Relaxed structures: BaFCl

In BaFCl, every Ba atom was replaced by Ca or Sr. Each began in the structure of BaFCl, and the atoms and the lattice relaxed within its symmetry.

BaFCl (P4/nmm), relaxed in rev-vdW-DF2 (VASP):
{"group": "P4/nmm", "origin": 2, "cell": {"a": 4.374, "c": 7.226}, "sites": [["Ba", "2c", 0.25, 0.25, 0.7942], ["Cl", "2c", 0.25, 0.25, 0.3523], ["F", "2a", 0.25, 0.75, 0]]}

BaFCl (P4/nmm), relaxed in SCAN (VASP):
{"group": "P4/nmm", "origin": 2, "cell": {"a": 4.39, "c": 7.207}, "sites": [["Ba", "2c", 0.25, 0.25, 0.7958], ["Cl", "2c", 0.25, 0.25, 0.3507], ["F", "2a", 0.25, 0.75, 0]]}

CaFCl (P4/nmm), relaxed in rev-vdW-DF2 (VASP):
{"group": "P4/nmm", "origin": 2, "cell": {"a": 3.875, "c": 6.798}, "sites": [["Ca", "2c", 0.25, 0.25, 0.8034], ["Cl", "2c", 0.25, 0.25, 0.3569], ["F", "2a", 0.25, 0.75, 0]]}

CaFCl (P4/nmm), relaxed in SCAN (VASP):
{"group": "P4/nmm", "origin": 2, "cell": {"a": 3.869, "c": 6.829}, "sites": [["Ca", "2c", 0.25, 0.25, 0.8049], ["Cl", "2c", 0.25, 0.25, 0.3543], ["F", "2a", 0.25, 0.75, 0]]}

SrFCl (P4/nmm), relaxed in rev-vdW-DF2 (VASP):
{"group": "P4/nmm", "origin": 2, "cell": {"a": 4.118, "c": 6.971}, "sites": [["Cl", "2c", 0.25, 0.25, 0.3564], ["F", "2a", 0.25, 0.75, 0], ["Sr", "2c", 0.25, 0.25, 0.7977]]}

SrFCl (P4/nmm), relaxed in SCAN (VASP):
{"group": "P4/nmm", "origin": 2, "cell": {"a": 4.117, "c": 6.96}, "sites": [["Cl", "2c", 0.25, 0.25, 0.3544], ["F", "2a", 0.25, 0.75, 0], ["Sr", "2c", 0.25, 0.25, 0.7992]]}

SrFCl (P4/nmm), relaxed in LDA (SIESTA):
{"group": "P4/nmm", "origin": 2, "cell": {"a": 4.037, "c": 6.8}, "sites": [["Cl", "2c", 0.25, 0.25, 0.3558], ["F", "2a", 0.25, 0.75, 0], ["Sr", "2c", 0.25, 0.25, 0.7984]]}

SrFCl (P4/nmm), held on the lattice of BaFCl, relaxed in PBEsol (Quantum ESPRESSO) (doubtful):
{"group": "P4/nmm", "origin": 2, "cell": {"a": 4.359, "c": 7.189}, "sites": [["Cl", "2c", 0.25, 0.25, 0.3444], ["F", "2a", 0.25, 0.75, 0], ["Sr", "2c", 0.25, 0.25, 0.8129]]}

SrFCl (P4/nmm), held on the lattice of BaFCl, relaxed in rev-vdW-DF2 (VASP):
{"group": "P4/nmm", "origin": 2, "cell": {"a": 4.374, "c": 7.226}, "sites": [["Cl", "2c", 0.25, 0.25, 0.3488], ["F", "2a", 0.25, 0.75, 0], ["Sr", "2c", 0.25, 0.25, 0.8089]]}

SrFCl (P4/nmm), held on the lattice of BaFCl, relaxed in SCAN (VASP):
{"group": "P4/nmm", "origin": 2, "cell": {"a": 4.39, "c": 7.207}, "sites": [["Cl", "2c", 0.25, 0.25, 0.3437], ["F", "2a", 0.25, 0.75, 0], ["Sr", "2c", 0.25, 0.25, 0.8126]]}

SrFCl (P4/nmm), held on the lattice of BaFCl, relaxed in LDA (SIESTA):
{"group": "P4/nmm", "origin": 2, "cell": {"a": 4.298, "c": 7.045}, "sites": [["Cl", "2c", 0.25, 0.25, 0.347], ["F", "2a", 0.25, 0.75, 0], ["Sr", "2c", 0.25, 0.25, 0.8106]]}
